Relaxed structures: Y4N3

In Y4N3, one N atom in 24 was replaced by C or O. All runs used one cell of 56 atoms, in which the atoms and the lattice relaxed.

Y4N3 (Pm-3m), relaxed in r2SCAN:
{"group": "Pm-3m", "cell": {"a": 4.899}, "sites": [["N", "3d", 0, 0, 0.5], ["Y", "1a", 0, 0, 0], ["Y", "3c", 0, 0.5, 0.5]]}

Y4N3 (Pm-3m), relaxed in PBEsol:
{"group": "Pm-3m", "cell": {"a": 4.855}, "sites": [["N", "3d", 0, 0, 0.5], ["Y", "1a", 0, 0, 0], ["Y", "3c", 0, 0.5, 0.5]]}

Y4N3 (Pm-3m), relaxed in r2SCAN+D3(BJ)-ATM:
{"group": "Pm-3m", "cell": {"a": 4.886}, "sites": [["N", "3d", 0, 0, 0.5], ["Y", "1a", 0, 0, 0], ["Y", "3c", 0, 0.5, 0.5]]}

Y4N3 (Pm-3m), relaxed in HSE06:
{"group": "Pm-3m", "cell": {"a": 4.887}, "sites": [["N", "3d", 0, 0, 0.5], ["Y", "1a", 0, 0, 0], ["Y", "3c", 0, 0.5, 0.5]]}

Y4N3 (Pm-3m), relaxed in HISS:
{"group": "Pm-3m", "cell": {"a": 4.881}, "sites": [["N", "3d", 0, 0, 0.5], ["Y", "1a", 0, 0, 0], ["Y", "3c", 0, 0.5, 0.5]]}

C substituting for N in Y4N3 (Pm-3m), 1 in 24, relaxed in r2SCAN:
{"group": "P4/mmm", "cell": {"a": 9.812, "c": 9.823}, "sites": [["C", "1a", 0, 0, 0], ["N", "1b", 0, 0, 0.5], ["N", "1c", 0.5, 0.5, 0], ["N", "1d", 0.5, 0.5, 0.5], ["N", "2e", 0, 0.5, 0.5], ["N", "2f", 0, 0.5, 0], ["N", "8s", 0, 0.2517, 0.2524], ["N", "8t", 0.2502, 0.5, 0.2502], ["Y", "2g", 0, 0, 0.2511], ["Y", "2h", 0.5, 0.5, 0.2499], ["Y", "4i", 0, 0.5, 0.2502], ["Y", "4l", 0, 0.2504, 0], ["Y", "4m", 0, 0.2502, 0.5], ["Y", "4n", 0.25, 0.5, 0], ["Y", "4o", 0.25, 0.5, 0.5], ["Y", "8r", 0.2495, 0.2495, 0.2496]]}

C substituting for N in Y4N3 (Pm-3m), 1 in 24, relaxed in PBEsol:
{"group": "P4/mmm", "cell": {"a": 9.722, "c": 9.731}, "sites": [["C", "1a", 0, 0, 0], ["N", "1b", 0, 0, 0.5], ["N", "1c", 0.5, 0.5, 0], ["N", "1d", 0.5, 0.5, 0.5], ["N", "2e", 0, 0.5, 0.5], ["N", "2f", 0, 0.5, 0], ["N", "8s", 0, 0.2515, 0.2521], ["N", "8t", 0.2502, 0.5, 0.2502], ["Y", "2g", 0, 0, 0.2515], ["Y", "2h", 0.5, 0.5, 0.25], ["Y", "4i", 0, 0.5, 0.2502], ["Y", "4l", 0, 0.2507, 0], ["Y", "4m", 0, 0.2503, 0.5], ["Y", "4n", 0.2502, 0.5, 0], ["Y", "4o", 0.25, 0.5, 0.5], ["Y", "8r", 0.2495, 0.2495, 0.2495]]}

C substituting for N in Y4N3 (Pm-3m), 1 in 24, relaxed in r2SCAN+D3(BJ)-ATM:
{"group": "P4/mmm", "cell": {"a": 9.786, "c": 9.796}, "sites": [["C", "1a", 0, 0, 0], ["N", "1b", 0, 0, 0.5], ["N", "1c", 0.5, 0.5, 0], ["N", "1d", 0.5, 0.5, 0.5], ["N", "2e", 0, 0.5, 0.5], ["N", "2f", 0, 0.5, 0], ["N", "8s", 0, 0.2517, 0.2524], ["N", "8t", 0.2502, 0.5, 0.2502], ["Y", "2g", 0, 0, 0.2511], ["Y", "2h", 0.5, 0.5, 0.2499], ["Y", "4i", 0, 0.5, 0.2502], ["Y", "4l", 0, 0.2504, 0], ["Y", "4m", 0, 0.2502, 0.5], ["Y", "4n", 0.2501, 0.5, 0], ["Y", "4o", 0.25, 0.5, 0.5], ["Y", "8r", 0.2495, 0.2495, 0.2495]]}

C substituting for N in Y4N3 (Pm-3m), 1 in 24, relaxed in HSE06:
{"group": "P4/mmm", "cell": {"a": 9.786, "c": 9.798}, "sites": [["C", "1a", 0, 0, 0], ["N", "1b", 0, 0, 0.5], ["N", "1c", 0.5, 0.5, 0], ["N", "1d", 0.5, 0.5, 0.5], ["N", "2e", 0, 0.5, 0.5], ["N", "2f", 0, 0.5, 0], ["N", "8s", 0, 0.2517, 0.2526], ["N", "8t", 0.2501, 0.5, 0.2503], ["Y", "2g", 0, 0, 0.251], ["Y", "2h", 0.5, 0.5, 0.2498], ["Y", "4i", 0, 0.5, 0.2502], ["Y", "4l", 0, 0.2501, 0], ["Y", "4m", 0, 0.2502, 0.5], ["Y", "4n", 0.25, 0.5, 0], ["Y", "4o", 0.25, 0.5, 0.5], ["Y", "8r", 0.2494, 0.2494, 0.2495]]}

C substituting for N in Y4N3 (Pm-3m), 1 in 24, relaxed in HISS:
{"group": "P4/mmm", "cell": {"a": 9.776, "c": 9.787}, "sites": [["C", "1a", 0, 0, 0], ["N", "1b", 0, 0, 0.5], ["N", "1c", 0.5, 0.5, 0], ["N", "1d", 0.5, 0.5, 0.5], ["N", "2e", 0, 0.5, 0.5], ["N", "2f", 0, 0.5, 0], ["N", "8s", 0, 0.2518, 0.2527], ["N", "8t", 0.2501, 0.5, 0.2503], ["Y", "2g", 0, 0, 0.2508], ["Y", "2h", 0.5, 0.5, 0.2498], ["Y", "4i", 0, 0.5, 0.2502], ["Y", "4l", 0, 0.25, 0], ["Y", "4m", 0, 0.2502, 0.5], ["Y", "4n", 0.2499, 0.5, 0], ["Y", "4o", 0.2501, 0.5, 0.5], ["Y", "8r", 0.2494, 0.2494, 0.2496]]}

O substituting for N in Y4N3 (Pm-3m), 1 in 24, relaxed in r2SCAN:
{"group": "P4/mmm", "cell": {"a": 9.798, "c": 9.785}, "sites": [["N", "1b", 0, 0, 0.5], ["N", "1c", 0.5, 0.5, 0], ["N", "1d", 0.5, 0.5, 0.5], ["N", "2e", 0, 0.5, 0.5], ["N", "2f", 0, 0.5, 0], ["N", "8s", 0, 0.2488, 0.2481], ["N", "8t", 0.2499, 0.5, 0.2499], ["O", "1a", 0, 0, 0], ["Y", "2g", 0, 0, 0.2532], ["Y", "2h", 0.5, 0.5, 0.2503], ["Y", "4i", 0, 0.5, 0.2507], ["Y", "4l", 0, 0.2545, 0], ["Y", "4m", 0, 0.2507, 0.5], ["Y", "4n", 0.2509, 0.5, 0], ["Y", "4o", 0.2501, 0.5, 0.5], ["Y", "8r", 0.25, 0.25, 0.25]]}

O substituting for N in Y4N3 (Pm-3m), 1 in 24, relaxed in PBEsol:
{"group": "P4/mmm", "cell": {"a": 9.708, "c": 9.696}, "sites": [["N", "1b", 0, 0, 0.5], ["N", "1c", 0.5, 0.5, 0], ["N", "1d", 0.5, 0.5, 0.5], ["N", "2e", 0, 0.5, 0.5], ["N", "2f", 0, 0.5, 0], ["N", "8s", 0, 0.2489, 0.2483], ["N", "8t", 0.2499, 0.5, 0.2499], ["O", "1a", 0, 0, 0], ["Y", "2g", 0, 0, 0.2528], ["Y", "2h", 0.5, 0.5, 0.2502], ["Y", "4i", 0, 0.5, 0.2507], ["Y", "4l", 0, 0.2543, 0], ["Y", "4m", 0, 0.2506, 0.5], ["Y", "4n", 0.2508, 0.5, 0], ["Y", "4o", 0.2501, 0.5, 0.5], ["Y", "8r", 0.2501, 0.2501, 0.2501]]}

O substituting for N in Y4N3 (Pm-3m), 1 in 24, relaxed in r2SCAN+D3(BJ)-ATM:
{"group": "P4/mmm", "cell": {"a": 9.771, "c": 9.759}, "sites": [["N", "1b", 0, 0, 0.5], ["N", "1c", 0.5, 0.5, 0], ["N", "1d", 0.5, 0.5, 0.5], ["N", "2e", 0, 0.5, 0.5], ["N", "2f", 0, 0.5, 0], ["N", "8s", 0, 0.2488, 0.2482], ["N", "8t", 0.2499, 0.5, 0.2499], ["O", "1a", 0, 0, 0], ["Y", "2g", 0, 0, 0.2531], ["Y", "2h", 0.5, 0.5, 0.2503], ["Y", "4i", 0, 0.5, 0.2507], ["Y", "4l", 0, 0.2544, 0], ["Y", "4m", 0, 0.2506, 0.5], ["Y", "4n", 0.2508, 0.5, 0], ["Y", "4o", 0.2501, 0.5, 0.5], ["Y", "8r", 0.25, 0.25, 0.25]]}

O substituting for N in Y4N3 (Pm-3m), 1 in 24, relaxed in HSE06:
{"group": "P4/mmm", "cell": {"a": 9.773, "c": 9.76}, "sites": [["N", "1b", 0, 0, 0.5], ["N", "1c", 0.5, 0.5, 0], ["N", "1d", 0.5, 0.5, 0.5], ["N", "2e", 0, 0.5, 0.5], ["N", "2f", 0, 0.5, 0], ["N", "8s", 0, 0.2488, 0.248], ["N", "8t", 0.2499, 0.5, 0.2499], ["O", "1a", 0, 0, 0], ["Y", "2g", 0, 0, 0.2533], ["Y", "2h", 0.5, 0.5, 0.2503], ["Y", "4i", 0, 0.5, 0.2507], ["Y", "4l", 0, 0.2549, 0], ["Y", "4m", 0, 0.2507, 0.5], ["Y", "4n", 0.251, 0.5, 0], ["Y", "4o", 0.2501, 0.5, 0.5], ["Y", "8r", 0.25, 0.25, 0.25]]}

O substituting for N in Y4N3 (Pm-3m), 1 in 24, relaxed in HISS:
{"group": "P4/mmm", "cell": {"a": 9.762, "c": 9.749}, "sites": [["N", "1b", 0, 0, 0.5], ["N", "1c", 0.5, 0.5, 0], ["N", "1d", 0.5, 0.5, 0.5], ["N", "2e", 0, 0.5, 0.5], ["N", "2f", 0, 0.5, 0], ["N", "8s", 0, 0.2487, 0.248], ["N", "8t", 0.2499, 0.5, 0.2499], ["O", "1a", 0, 0, 0], ["Y", "2g", 0, 0, 0.2534], ["Y", "2h", 0.5, 0.5, 0.2504], ["Y", "4i", 0, 0.5, 0.2506], ["Y", "4l", 0, 0.2548, 0], ["Y", "4m", 0, 0.2507, 0.5], ["Y", "4n", 0.251, 0.5, 0], ["Y", "4o", 0.2501, 0.5, 0.5], ["Y", "8r", 0.25, 0.25, 0.2499]]}
